Relaxed structures: Pt2Ni6GeSi3

In Pt2Ni6GeSi3, one Si atom in 6 (site 1 of 3) was replaced by Al, Ga or As. All runs used one cell of 24 atoms, in which the atoms and the lattice relaxed.

Al substituting for Si (site 1 of 3) in Pt2Ni6GeSi3 (Pm), 1 in 6, relaxed in PBEsol:
24
Lattice="5.2437 -3.7559 0.0365 -5.2437 -3.7559 -0.0365 -0.0451 3.7559 -7.2581" pbc="T T T"
Ni -1.804 1.878 -6.92
Ni -1.866 -1.878 -6.819
Si 1.273 -1.878 -6.423
Si 1.168 1.878 -6.432
Pt -0.237 -3.741 -5.887
Pt -0.237 -0.015 -5.887
Ni -2.903 -0.068 -5.198
Ni 2.341 0.068 -5.162
Si -1.63 -1.878 -4.517
Al 3.595 -1.878 -4.474
Ni -4.331 -1.878 -4.107
Ni 0.898 -1.878 -4.134
Pt -0.905 -3.707 -3.16
Pt -0.905 -0.049 -3.16
Ge 1.544 -3.728 -2.783
Ge 1.544 -0.028 -2.783
Ni -2.489 -1.878 -2.086
Ni 2.826 -1.878 -1.99
Ni 0.198 -5.634 -1.32
Ni 0.231 -1.878 -1.338
Si -1.212 -3.776 -0.822
Si 4.032 -3.736 -0.785
Ni -3.459 -3.756 -0.473
Ni 1.785 -3.756 -0.436

Ga substituting for Si (site 1 of 3) in Pt2Ni6GeSi3 (Pm), 1 in 6, relaxed in PBEsol:
24
Lattice="5.2916 -3.7453 0.0366 -5.2916 -3.7453 -0.0366 -0.0455 3.7453 -7.241" pbc="T T T"
Ni -1.834 1.873 -6.895
Ni -1.884 -1.873 -6.815
Si 1.282 -1.873 -6.421
Si 1.204 1.873 -6.399
Pt -0.225 -3.72 -5.898
Pt -0.225 -0.025 -5.898
Ni -2.931 -0.079 -5.161
Ni 2.361 0.079 -5.124
Si -1.604 -1.873 -4.524
Ga 3.619 -1.873 -4.473
Ni -4.4 -1.873 -4.099
Ni 0.9 -1.873 -4.126
Pt -0.904 -3.69 -3.147
Pt -0.904 -0.056 -3.147
Ge 1.539 -3.727 -2.766
Ge 1.539 -0.018 -2.766
Ni -2.511 -1.873 -2.086
Ni 2.845 -1.873 -2.008
Ni 0.199 -5.618 -1.31
Ni 0.233 -1.873 -1.315
Si -1.238 -3.76 -0.825
Si 4.053 -3.731 -0.788
Ni -3.476 -3.75 -0.469
Ni 1.816 -3.741 -0.432

As substituting for Si (site 1 of 3) in Pt2Ni6GeSi3 (Pm), 1 in 6, relaxed in PBEsol:
24
Lattice="5.9277 -3.558 -0.0326 -5.9277 -3.558 0.0326 0.0455 3.558 -6.9922" pbc="T T T"
Ni -2.119 -1.779 -6.554
Ni -2.074 1.779 -6.613
Si 1.645 -1.779 -6.104
Si 1.59 1.779 -6.112
Pt -0.057 -3.507 -5.918
Pt -0.057 -0.051 -5.918
Ni -3.271 -0.09 -4.712
Ni 2.657 0.09 -4.745
Si -1.532 -1.779 -4.453
As 4.255 -1.779 -4.459
Ni -5.104 -1.779 -3.964
Ni 0.913 -1.779 -3.978
Pt -0.867 -3.526 -3.026
Pt -0.867 -0.032 -3.026
Ge 1.568 -3.576 -2.59
Ge 1.568 0.018 -2.59
Ni -2.737 -1.779 -2.218
Ni 3.185 -1.779 -2.223
Ni 0.274 -5.337 -1.113
Ni 0.242 -1.779 -1.094
Si 4.402 -3.536 -0.873
Si -1.525 -3.58 -0.84
Ni -3.736 -3.56 -0.376
Ni 2.192 -3.556 -0.408
